Relaxed structures: Li2NbBiO6

In Li2NbBiO6, every Bi atom was replaced by Sb or Ta. Each began in the structure of Li2NbBiO6, and the atoms and the lattice relaxed within its symmetry.

Li2NbSbO6 (R3), relaxed in LDA (VASP):
{"group": "R3", "cell": {"a": 5.185, "c": 13.906}, "sites": [["Li", "3a", 0, 0, 0.3654], ["Li", "3a", 0, 0, 0.6448], ["Nb", "3a", 0, 0, 0.8531], ["O", "9b", 0.0239, 0.7152, 0.7526], ["O", "9b", 0.0434, 0.3543, 0.9099], ["Sb", "3a", 0, 0, 0.1491]]}

Li2NbTaO6 (R3), relaxed in LDA (VASP):
{"group": "R3", "cell": {"a": 5.158, "c": 13.879}, "sites": [["Li", "3a", 0, 0, 0.3556], ["Li", "3a", 0, 0, 0.6408], ["Nb", "3a", 0, 0, 0.1458], ["O", "9b", 0.0186, 0.3779, 0.4217], ["O", "9b", 0.0445, 0.6918, 0.9129], ["Ta", "3a", 0, 0, 0.8541]]}

Li2NbTaO6 (R3), held on the lattice of Li2NbBiO6, relaxed in LDA (VASP):
{"group": "R3", "cell": {"a": 5.294, "c": 13.968}, "sites": [["Li", "3a", 0, 0, 0.3553], ["Li", "3a", 0, 0, 0.6401], ["Nb", "3a", 0, 0, 0.1467], ["O", "9b", 0.0157, 0.3861, 0.4228], ["O", "9b", 0.052, 0.7024, 0.9121], ["Ta", "3a", 0, 0, 0.8533]]}
